Relaxed structures: WS2

A uniaxial stress strained WS2 along [0001]. Positive strain is tensile. The atoms and the rest of the lattice relaxed, so that the only stress is the imposed one.

WS2 (R3m), -1% uniaxial strain along [0001], relaxed in PBE+D3(BJ) (VASP):
{"group": "R3m", "cell": {"a": 3.159, "c": 17.926}, "sites": [["S", "3a", 0, 0, 0.5784], ["S", "3a", 0, 0, 0.7536], ["W", "3a", 0, 0, 0.9994]]}

WS2 (R3m), -1% uniaxial strain along [0001], relaxed in LDA (our DFT code):
{"group": "R3m", "cell": {"a": 3.132, "c": 17.991}, "sites": [["S", "3a", 0, 0, 0.5793], ["S", "3a", 0, 0, 0.7526], ["W", "3a", 0, 0, 0.9993]]}

WS2 (R3m), -1% uniaxial strain along [0001], relaxed in r2SCAN+D3(BJ) (our DFT code):
{"group": "R3m", "cell": {"a": 3.171, "c": 18.399}, "sites": [["S", "3a", 0, 0, 0.2493], ["S", "3a", 0, 0, 0.4187], ["W", "3a", 0, 0, 0.0007]]}

WS2 (R3m), +1% uniaxial strain along [0001], relaxed in PBE+D3(BJ) (VASP):
{"group": "R3m", "cell": {"a": 3.156, "c": 18.288}, "sites": [["S", "3a", 0, 0, 0.5799], ["S", "3a", 0, 0, 0.7521], ["W", "3a", 0, 0, 0.9993]]}

WS2 (R3m), +1% uniaxial strain along [0001], relaxed in LDA (our DFT code):
{"group": "R3m", "cell": {"a": 3.129, "c": 18.354}, "sites": [["S", "3a", 0, 0, 0.2489], ["S", "3a", 0, 0, 0.4191], ["W", "3a", 0, 0, 0.0007]]}

WS2 (R3m), +1% uniaxial strain along [0001], relaxed in r2SCAN+D3(BJ) (our DFT code):
{"group": "R3m", "cell": {"a": 3.168, "c": 18.771}, "sites": [["S", "3a", 0, 0, 0.2508], ["S", "3a", 0, 0, 0.4172], ["W", "3a", 0, 0, 0.0007]]}

WS2 (R3m), +2% uniaxial strain along [0001], relaxed in PBE+D3(BJ) (VASP):
{"group": "R3m", "cell": {"a": 3.154, "c": 18.469}, "sites": [["S", "3a", 0, 0, 0.2487], ["S", "3a", 0, 0, 0.4194], ["W", "3a", 0, 0, 0.0007]]}

WS2 (R3m), +2% uniaxial strain along [0001], relaxed in LDA (our DFT code):
{"group": "R3m", "cell": {"a": 3.128, "c": 18.536}, "sites": [["S", "3a", 0, 0, 0.5817], ["S", "3a", 0, 0, 0.7503], ["W", "3a", 0, 0, 0.9993]]}

WS2 (R3m), +2% uniaxial strain along [0001], relaxed in r2SCAN+D3(BJ) (our DFT code):
{"group": "R3m", "cell": {"a": 3.167, "c": 18.956}, "sites": [["S", "3a", 0, 0, 0.5836], ["S", "3a", 0, 0, 0.7484], ["W", "3a", 0, 0, 0.9993]]}

WS2 (R3m), +2% uniaxial strain along [0001], other dimensions held, relaxed in PBE+D3(BJ) (VASP):
{"group": "R3m", "cell": {"a": 3.157, "c": 18.469}, "sites": [["S", "3a", 0, 0, 0.5807], ["S", "3a", 0, 0, 0.7513], ["W", "3a", 0, 0, 0.9993]]}

WS2 (R3m), +2% uniaxial strain along [0001], other dimensions held, relaxed in LDA (our DFT code):
{"group": "R3m", "cell": {"a": 3.13, "c": 18.536}, "sites": [["S", "3a", 0, 0, 0.2498], ["S", "3a", 0, 0, 0.4183], ["W", "3a", 0, 0, 0.0007]]}

WS2 (R3m), +2% uniaxial strain along [0001], other dimensions held, relaxed in r2SCAN+D3(BJ) (our DFT code):
{"group": "R3m", "cell": {"a": 3.169, "c": 18.956}, "sites": [["S", "3a", 0, 0, 0.2516], ["S", "3a", 0, 0, 0.4164], ["W", "3a", 0, 0, 0.0007]]}
